Orthorhombic CoNiPdInSb from first principles

CoNiPdInSb was derived from CoNi2InSb (P-6m2; itself made from Ni3InSb by substitution) by making a 2 + 2 superlattice of Ni and Pd (11-20) planes (on the ordered crystal's own axes).

Structure relaxed by PBEsol in the program VASP. Also run on that structure: r2SCAN (VASP). Relaxed separately: the machine-learned potential PET-OMat-S.

Computing times, on virtual CPUs of a shared Intel Xeon server
Method | k-points | One run
PBEsol (VASP) | 6×4×4 | 5.3 min on 16 CPUs
r2SCAN (VASP) | 6×4×4 | 17 min on 16 CPUs
PET-OMat-S | n/a | under 1 s on 1 CPU
One run is the wall time to compute the 20-atom cell from scratch, at fixed geometry with those k-points, plus any analysis of its bands, orbitals and charges, which differs between methods.

In a related crystal, the spin moment per atom still moved on a denser k-mesh. The spins were started parallel, and another order may lie lower.

Method | Formation energy (eV/atom) | Spin moment per atom (μB) | Volume per atom (Å³) | Bulk modulus (GPa)
PBEsol | −0.184 | 0.07 | 16.09 | n/a
PET-OMat-S | −0.159 | n/a | 16.80 | 124
r2SCAN | n/a | 0.17 | n/a | n/a

It has no band gap in PBEsol, and the states at the Fermi level are mainly Co d and Ni d.

At 0 K, PET-OMat-S finds no imaginary vibration in a supercell of 40 atoms.

The crystal is orthorhombic (Pmc21). Its primitive cell in fractional coordinates:
a, b, c = 5.301, 7.248, 8.374 Å; α, β, γ = 90°, 90°, 90°
Co 0.5 0.997 0.998
Co 0.5 0.0028 0.5017
Co 0.5 0.497 0.252
Co 0.5 0.5028 0.7483
Pd 0.2496 0.6647 0
Pd 0.2496 0.1647 0.25
Pd 0.7504 0.6647 0
Pd 0.7504 0.1647 0.25
Ni 0.2634 0.6689 0.5026
Ni 0.2634 0.1689 0.7474
Ni 0.7366 0.6689 0.5026
Ni 0.7366 0.1689 0.7474
In 0 0.0094 0.9829
In 0 0.9911 0.5142
In 0 0.5094 0.2671
In 0 0.4911 0.7358
Sb 0.5 0.3288 0.9938
Sb 0.5 0.337 0.5048
Sb 0.5 0.8288 0.2562
Sb 0.5 0.837 0.7452